CoAg2Cu3 (P2/m)

The starting structure is that of Cu (Fm-3m), with 1/6 of the Cu replaced by Co and 1/3 of the Cu replaced by Ag in one ordered arrangement.

We optimised the atoms and lattice with plane-wave PBE in GPAW, keeping the symmetry. For comparison we relaxed it with the machine-learned potential SevenNet-0.

Computing times, on virtual CPUs of a shared server
Method | k-points | One run
PBE (GPAW) | 8×13×5 | 3.8 min on 8 CPUs
SevenNet-0 | n/a | under 1 s on 1 CPU
One run is the wall time to compute the 6-atom cell from scratch, at fixed geometry with those k-points, plus any analysis of its bands, orbitals and charges, which differs between methods.

The density of states is a broadened average over interpolated bands, and can be 20% or more from the value at the Fermi level itself. The spins were started parallel, and another order may lie lower.

The crystal is monoclinic (P2/m). Its primitive cell in extended XYZ format, in Å:
6
Lattice="4.5945 0 0.2378 0 2.7015 0 0.3372 0 6.7114" pbc="T T T"
Co 0 0 0
Cu 3.501 0 4.871
Cu 2.297 1.351 0.119
Cu 1.431 0 2.078
Ag 3.708 1.351 2.498
Ag 1.224 1.351 4.452

Formation energy (eV/atom): PBE gives 0.204, SevenNet-0 gives 0.197
Spin moment per atom (μB): PBE gives 0.26
Volume per atom (Å³): PBE gives 13.85, SevenNet-0 gives 13.91
Bulk modulus (GPa): SevenNet-0 gives 116
Density of states at E_F (states/eV per atom): PBE gives 0.66

It has no band gap in PBE, and the states at the Fermi level are mainly Co d.

At 0 K, SevenNet-0 finds no imaginary vibration in a supercell of 48 atoms. In PBE it is unstable against its elements.